Relaxed structures: HfSnS2Se2

One point defect at a time was put into HfSnS2Se2: Se-on-S antisite (next to 1 Hf and 2 Sn); Se-on-Sn antisite; Hf interstitial. The perfect cell has 24 atoms. Its lattice was held, and the atoms relaxed.

A neutral Se-on-S antisite (next to 1 Hf and 2 Sn) in HfSnS2Se2 (Pm), 24-atom cell, relaxed in PBE+D3(BJ) (VASP):
24
Lattice="-5.9349 0 6.4934 6.0344 0 6.5897 -5.9847 7.3345 -0.0482" pbc="T T T"
S -1.491 1.834 1.104
Se -4.409 3.665 2.008
Se 1.611 0 2.07
Sn 0.128 1.835 3.341
Sn -5.857 5.499 3.292
S -1.415 0 4.32
S -1.441 3.652 4.326
Se -4.388 1.834 5.509
Se -4.383 5.493 5.526
Se 1.602 1.841 5.574
Hf -0.162 0 6.535
Hf -6.166 3.662 6.462
Hf -0.181 3.672 6.51
Hf 5.862 0 6.63
S -1.462 1.838 7.604
S -7.446 5.497 7.556
S -1.442 5.501 7.646
Se -4.359 3.669 8.55
Se 1.638 0 8.588
Sn -5.819 5.496 9.817
Sn 0.166 1.839 9.865
Se -1.542 0 10.86
S -1.391 3.682 10.867
Se -4.338 5.501 12.051

A neutral Se-on-Sn antisite in HfSnS2Se2 (Pm), 24-atom cell, relaxed in PBE+D3(BJ) (VASP):
24
Lattice="-5.9349 0 6.4934 6.0344 0 6.5897 -5.9847 7.3345 -0.0482" pbc="T T T"
S -1.525 1.834 1.032
Se -4.405 3.688 2.004
Se 1.579 0.068 2.096
Se 0.31 1.834 3.327
Sn -5.889 5.517 3.307
S -7.42 7.296 4.315
S -1.435 3.706 4.363
Se -4.387 1.834 5.519
Se 1.548 1.834 5.45
Se -4.398 5.482 5.549
Hf -6.208 7.29 6.449
Hf 5.786 0.032 6.548
Hf -6.183 3.635 6.452
Hf -0.223 3.711 6.497
S -1.416 1.834 7.643
S -7.439 5.47 7.621
S -1.455 5.532 7.669
Se -4.356 7.314 8.546
Se -4.356 3.599 8.59
Sn -5.839 5.485 9.848
Sn 0.197 1.834 9.86
S -1.388 0.008 10.845
S -1.388 3.659 10.845
Se -4.348 5.52 12.091

A neutral Hf interstitial in HfSnS2Se2 (Pm), 24-atom cell, relaxed in PBE+D3(BJ) (VASP):
25
Lattice="-5.9349 0 6.4934 6.0344 0 6.5897 -5.9847 7.3345 -0.0482" pbc="T T T"
S -1.444 1.807 1.136
Se -4.385 3.743 2.025
Se -4.385 7.259 2.025
Sn 0.083 1.815 3.309
Sn -6.284 5.501 3.263
Hf -2.579 5.501 3.262
S -1.542 0.114 4.482
S -1.614 3.556 4.5
Se -4.432 5.501 5.413
Se -4.408 1.775 5.48
Se 1.577 1.892 5.528
Hf -0.094 0.086 6.508
Hf -6.079 3.581 6.459
Hf -0.124 3.707 6.536
Hf -0.124 7.295 6.536
S -7.502 5.501 7.418
S -1.546 5.501 7.505
S -1.395 1.861 7.677
Se 1.703 0.086 8.536
Se -4.281 3.581 8.488
Sn -5.554 5.501 9.721
Sn 0.133 1.852 9.851
S -1.564 0.111 11.042
S -1.492 3.553 11.024
Se -4.325 5.501 12.064
